Relaxed structures: HfTaAg

In HfTaAg, one Ta atom in 8 was replaced by Zr or Mo. All runs used one cell of 24 atoms, in which the atoms and the lattice relaxed.

HfTaAg (P4/nmm), relaxed in HSE12s:
{"group": "P4/nmm", "origin": 2, "cell": {"a": 3.431, "c": 9.743}, "sites": [["Ag", "2c", 0.25, 0.25, 0.9227], ["Hf", "2c", 0.25, 0.25, 0.2475], ["Ta", "2c", 0.25, 0.25, 0.5756]]}

Zr substituting for Ta in HfTaAg (P4/nmm), 1 in 8, relaxed in r2SCAN:
{"group": "I4mm", "cell": {"a": 6.86, "c": 19.397}, "sites": [["Ag", "2a", 0, 0, 0.4604], ["Ag", "2a", 0, 0, 0.9626], ["Ag", "4b", 0, 0.5, 0.4617], ["Ag", "8c", 0.2499, 0.2499, 0.0389], ["Hf", "2a", 0, 0, 0.1224], ["Hf", "2a", 0, 0, 0.6208], ["Hf", "4b", 0, 0.5, 0.1235], ["Hf", "8c", 0.2472, 0.2472, 0.8779], ["Ta", "2a", 0, 0, 0.7891], ["Ta", "4b", 0, 0.5, 0.2888], ["Ta", "8c", 0.2432, 0.2432, 0.7108], ["Zr", "2a", 0, 0, 0.2863]]}

Zr substituting for Ta in HfTaAg (P4/nmm), 1 in 8, relaxed in PBEsol:
{"group": "I4mm", "cell": {"a": 6.794, "c": 19.261}, "sites": [["Ag", "2a", 0, 0, 0.4607], ["Ag", "2a", 0, 0, 0.9627], ["Ag", "4b", 0, 0.5, 0.4618], ["Ag", "8c", 0.25, 0.25, 0.5387], ["Hf", "2a", 0, 0, 0.1223], ["Hf", "2a", 0, 0, 0.6211], ["Hf", "4b", 0, 0.5, 0.123], ["Hf", "8c", 0.2475, 0.2475, 0.8782], ["Ta", "2a", 0, 0, 0.7892], ["Ta", "4b", 0, 0.5, 0.2888], ["Ta", "8c", 0.2446, 0.2446, 0.7105], ["Zr", "2a", 0, 0, 0.2874]]}

Zr substituting for Ta in HfTaAg (P4/nmm), 1 in 8, relaxed in HSE12s:
{"group": "I4mm", "cell": {"a": 6.909, "c": 19.452}, "sites": [["Ag", "2a", 0, 0, 0.4603], ["Ag", "2a", 0, 0, 0.9625], ["Ag", "4b", 0, 0.5, 0.4618], ["Ag", "8c", 0.2494, 0.2494, 0.0389], ["Hf", "2a", 0, 0, 0.1229], ["Hf", "2a", 0, 0, 0.6206], ["Hf", "4b", 0, 0.5, 0.1249], ["Hf", "8c", 0.2473, 0.2473, 0.8771], ["Ta", "2a", 0, 0, 0.7888], ["Ta", "4b", 0, 0.5, 0.2888], ["Ta", "8c", 0.2408, 0.2408, 0.7116], ["Zr", "2a", 0, 0, 0.2838]]}

Zr substituting for Ta in HfTaAg (P4/nmm), 1 in 8, relaxed in HSE06:
{"group": "I4mm", "cell": {"a": 6.911, "c": 19.371}, "sites": [["Ag", "2a", 0, 0, 0.4602], ["Ag", "2a", 0, 0, 0.9622], ["Ag", "4b", 0, 0.5, 0.4616], ["Ag", "8c", 0.2493, 0.2493, 0.0391], ["Hf", "2a", 0, 0, 0.1223], ["Hf", "2a", 0, 0, 0.6202], ["Hf", "4b", 0, 0.5, 0.1247], ["Hf", "8c", 0.2475, 0.2475, 0.8773], ["Ta", "2a", 0, 0, 0.7893], ["Ta", "4b", 0, 0.5, 0.289], ["Ta", "8c", 0.2407, 0.2407, 0.7117], ["Zr", "2a", 0, 0, 0.2827]]}

Mo substituting for Ta in HfTaAg (P4/nmm), 1 in 8, relaxed in r2SCAN:
{"group": "I4mm", "cell": {"a": 6.795, "c": 19.431}, "sites": [["Ag", "2a", 0, 0, 0.462], ["Ag", "2a", 0, 0, 0.9594], ["Ag", "4b", 0, 0.5, 0.4608], ["Ag", "8c", 0.2497, 0.2497, 0.5386], ["Hf", "2a", 0, 0, 0.1208], ["Hf", "2a", 0, 0, 0.6243], ["Hf", "4b", 0, 0.5, 0.1233], ["Hf", "8c", 0.2473, 0.2473, 0.376], ["Mo", "2a", 0, 0, 0.2914], ["Ta", "2a", 0, 0, 0.7877], ["Ta", "4b", 0, 0.5, 0.2889], ["Ta", "8c", 0.2454, 0.2454, 0.2125]]}

Mo substituting for Ta in HfTaAg (P4/nmm), 1 in 8, relaxed in PBEsol:
{"group": "I4mm", "cell": {"a": 6.737, "c": 19.273}, "sites": [["Ag", "2a", 0, 0, 0.4621], ["Ag", "2a", 0, 0, 0.9596], ["Ag", "4b", 0, 0.5, 0.461], ["Ag", "8c", 0.25, 0.25, 0.5385], ["Hf", "2a", 0, 0, 0.1212], ["Hf", "2a", 0, 0, 0.6239], ["Hf", "4b", 0, 0.5, 0.1231], ["Hf", "8c", 0.2474, 0.2474, 0.3763], ["Mo", "2a", 0, 0, 0.2912], ["Ta", "2a", 0, 0, 0.788], ["Ta", "4b", 0, 0.5, 0.2891], ["Ta", "8c", 0.2462, 0.2462, 0.2122]]}

Mo substituting for Ta in HfTaAg (P4/nmm), 1 in 8, relaxed in HSE12s:
{"group": "I4mm", "cell": {"a": 6.832, "c": 19.507}, "sites": [["Ag", "2a", 0, 0, 0.4621], ["Ag", "2a", 0, 0, 0.9592], ["Ag", "4b", 0, 0.5, 0.4609], ["Ag", "8c", 0.2491, 0.2491, 0.5384], ["Hf", "2a", 0, 0, 0.1206], ["Hf", "2a", 0, 0, 0.6258], ["Hf", "4b", 0, 0.5, 0.124], ["Hf", "8c", 0.2466, 0.2466, 0.3751], ["Mo", "2a", 0, 0, 0.2916], ["Ta", "2a", 0, 0, 0.7865], ["Ta", "4b", 0, 0.5, 0.2884], ["Ta", "8c", 0.2434, 0.2434, 0.2134]]}

Mo substituting for Ta in HfTaAg (P4/nmm), 1 in 8, relaxed in HSE06:
{"group": "I4mm", "cell": {"a": 6.832, "c": 19.439}, "sites": [["Ag", "2a", 0, 0, 0.462], ["Ag", "2a", 0, 0, 0.9592], ["Ag", "4b", 0, 0.5, 0.4607], ["Ag", "8c", 0.2492, 0.2492, 0.5386], ["Hf", "2a", 0, 0, 0.1206], ["Hf", "2a", 0, 0, 0.6253], ["Hf", "4b", 0, 0.5, 0.1237], ["Hf", "8c", 0.2467, 0.2467, 0.3754], ["Mo", "2a", 0, 0, 0.2918], ["Ta", "2a", 0, 0, 0.7864], ["Ta", "4b", 0, 0.5, 0.2885], ["Ta", "8c", 0.244, 0.244, 0.2133]]}
